Cubic Ni3AuO from first principles

The starting structure is a calculated one from the Alexandria database (agm002559758).

How was it computed?
r2SCAN: meta-GGA DFT (VASP), gave the structure
PET-MAD-S 1.6: machine-learned potential, relaxed for itself
SOGGA: plane-wave DFT (VASP), relaxed for itself

Computing times, on virtual CPUs of a shared Intel Xeon server
Method | k-points | One run
r2SCAN (VASP) | 9×9×9 | not given
SOGGA (VASP) | 9×9×9 | not given
r2SCAN+rVV10 (VASP) | 9×9×9 | not given
RPA@PBEsol (VASP) | n/a | not given
PET-MAD-S 1.6 | n/a | under 1 s on 1 CPU
PBEsol+DMFT (w2dynamics) | 18×18×18 | 8.2 min on 8 CPUs
One run is the wall time to compute the 5-atom cell from scratch, at fixed geometry with those k-points, plus any analysis of its bands, orbitals and charges, which differs between methods. The RPA's time for a cell covers about twenty starts of its program, on the primitive cell and several k-meshes, which count as one run. DMFT's k-points and times are for primitive cells, which can have fewer atoms, and one run covers its bands and all the iterations of its loop.

The properties listed below are for a state with no moment on Ni. SOGGA is a GGA for solids, which keeps the gradient expansion to second order. The density of states is a broadened average over interpolated bands, and can be 20% or more from the value at the Fermi level itself.

Where are the atoms?
The crystal is cubic, Pm-3m (No. 221), with a = 3.837 Å. Its sites are O 1b (1/2, 1/2, 1/2); Ni 3c (0, 1/2, 1/2); Au 1a (0, 0, 0).

What does the calculation predict?
Property | r2SCAN | PET-MAD-S 1.6 | SOGGA
Formation energy (eV/atom) | −0.263 | n/a | −0.208
Volume per atom (Å³) | 11.30 | 11.25 | 10.97
Bulk modulus (GPa) | 202 | 208 | 217
Density of states at E_F (states/eV per atom) | 1.09 | n/a | 1.11
Shear modulus (GPa) | 53 | 62 | 58
Debye temperature from elasticity (K) | 322 | 347 | 336
Highest phonon at Γ (cm⁻¹) | n/a | 508 | 535

It has no band gap in r2SCAN, and the states at the Fermi level are mainly Ni d. The hybrid HSE06 in the program VASP has no result, as it failed a test of convergence. Dynamical mean-field theory (PBEsol+DMFT in w2dynamics; U = 8.9 eV and J = 0.93 eV on Ni d; a static U of 8 eV on O p) describes the paramagnet at 600 K. Such results depend on U and J, and some true Mott insulators stay metals. The paramagnet is a Fermi liquid. It has a mass enhancement of 2.2 and no large unscreened d moment.

What is known of its stability?
At 0 K, SOGGA finds no imaginary vibration at the zone centre. The RPA's numerical error is about 5 meV per atom in a crystal with a clear gap and 15 in one without, or at times three times that, so it doesn't resolve smaller differences. Its formation energies count from magnetic elements whose own energies can be 0.1 to 0.2 eV per atom off. In RPA@PBEsol (VASP), at the r2SCAN geometry and so with some strain energy, this crystal's formation energy from the elements is −0.241 eV/atom.